Relaxed structures: BiTeS

A uniaxial stress strained BiTeS along [010]. Positive strain is tensile. Indices refer to the conventional cell of the ordered crystal (C2/m). The atoms and the rest of the lattice relaxed, so that the only stress is the imposed one.

BiTeS (C2/m), relaxed in PBEsol (our DFT code):
{"group": "C2/m", "cell": {"a": 15.137, "b": 4.244, "c": 5.666, "beta": 96.36}, "sites": [["Bi", "4i", 0.1789, 0, 0.245], ["S", "4i", 0.1949, 0, 0.7222], ["Te", "4i", 0.0279, 0.5, 0.2444]]}

BiTeS (C2/m), relaxed in rev-vdW-DF2 (VASP):
{"group": "C2/m", "cell": {"a": 15.117, "b": 4.274, "c": 5.74, "beta": 95.8}, "sites": [["Bi", "4i", 0.1798, 0, 0.2466], ["S", "4i", 0.1921, 0, 0.7213], ["Te", "4i", 0.0273, 0.5, 0.2431]]}

BiTeS (C2/m), relaxed in LDA (SIESTA):
{"group": "C2/m", "cell": {"a": 14.586, "b": 4.238, "c": 5.687, "beta": 93.88}, "sites": [["Bi", "4i", 0.1813, 0, 0.2434], ["S", "4i", 0.1866, 0, 0.7265], ["Te", "4i", 0.0264, 0.5, 0.2445]]}

BiTeS (C2/m), +1.2% uniaxial strain along [010], relaxed in PBEsol (our DFT code) (doubtful):
{"group": "C2/m", "cell": {"a": 15.011, "b": 4.295, "c": 5.663, "beta": 95.97}, "sites": [["Bi", "4i", 0.1795, 0, 0.2455], ["S", "4i", 0.1951, 0, 0.7234], ["Te", "4i", 0.0282, 0.5, 0.2441]]}

BiTeS (C2/m), +1.2% uniaxial strain along [010], relaxed in LDA (SIESTA):
{"group": "C2/m", "cell": {"a": 14.471, "b": 4.288, "c": 5.686, "beta": 93.8}, "sites": [["Bi", "4i", 0.1815, 0, 0.2438], ["S", "4i", 0.1868, 0, 0.7268], ["Te", "4i", 0.0265, 0.5, 0.2444]]}

BiTeS (C2/m), +2.4% uniaxial strain along [010], relaxed in PBEsol (our DFT code) (doubtful):
{"group": "C2/m", "cell": {"a": 14.899, "b": 4.346, "c": 5.662, "beta": 95.81}, "sites": [["Bi", "4i", 0.1797, 0, 0.2465], ["S", "4i", 0.1952, 0, 0.7237], ["Te", "4i", 0.0283, 0.5, 0.2441]]}

BiTeS (C2/m), +2.4% uniaxial strain along [010], relaxed in LDA (SIESTA):
{"group": "C2/m", "cell": {"a": 14.36, "b": 4.339, "c": 5.685, "beta": 93.7}, "sites": [["Bi", "4i", 0.1818, 0, 0.2442], ["S", "4i", 0.1868, 0, 0.7269], ["Te", "4i", 0.0269, 0.5, 0.2443]]}

BiTeS (C2/m), +3.6% uniaxial strain along [010], relaxed in PBEsol (our DFT code) (doubtful):
{"group": "C2/m", "cell": {"a": 14.796, "b": 4.396, "c": 5.66, "beta": 95.71}, "sites": [["Bi", "4i", 0.1798, 0, 0.2472], ["S", "4i", 0.1956, 0, 0.7241], ["Te", "4i", 0.0285, 0.5, 0.2441]]}

BiTeS (C2/m), +3.6% uniaxial strain along [010], relaxed in rev-vdW-DF2 (VASP):
{"group": "C2/m", "cell": {"a": 14.773, "b": 4.427, "c": 5.738, "beta": 95.38}, "sites": [["Bi", "4i", 0.1804, 0, 0.2489], ["S", "4i", 0.1927, 0, 0.7224], ["Te", "4i", 0.0277, 0.5, 0.243]]}

BiTeS (C2/m), +3.6% uniaxial strain along [010], relaxed in LDA (SIESTA):
{"group": "C2/m", "cell": {"a": 14.246, "b": 4.39, "c": 5.682, "beta": 93.57}, "sites": [["Bi", "4i", 0.1821, 0, 0.2443], ["S", "4i", 0.1868, 0, 0.7272], ["Te", "4i", 0.0272, 0.5, 0.2441]]}

BiTeS (C2/m), +3.6% uniaxial strain along [010], other dimensions held, relaxed in PBEsol (our DFT code):
{"group": "C2/m", "cell": {"a": 15.139, "b": 4.396, "c": 5.666, "beta": 96.35}, "sites": [["Bi", "4i", 0.1785, 0, 0.2473], ["S", "4i", 0.1995, 0, 0.7245], ["Te", "4i", 0.0293, 0.5, 0.2437]]}

BiTeS (C2/m), +3.6% uniaxial strain along [010], other dimensions held, relaxed in LDA (SIESTA):
{"group": "C2/m", "cell": {"a": 14.587, "b": 4.39, "c": 5.687, "beta": 93.84}, "sites": [["Bi", "4i", 0.1808, 0, 0.2453], ["S", "4i", 0.1912, 0, 0.7284], ["Te", "4i", 0.028, 0.5, 0.2443]]}
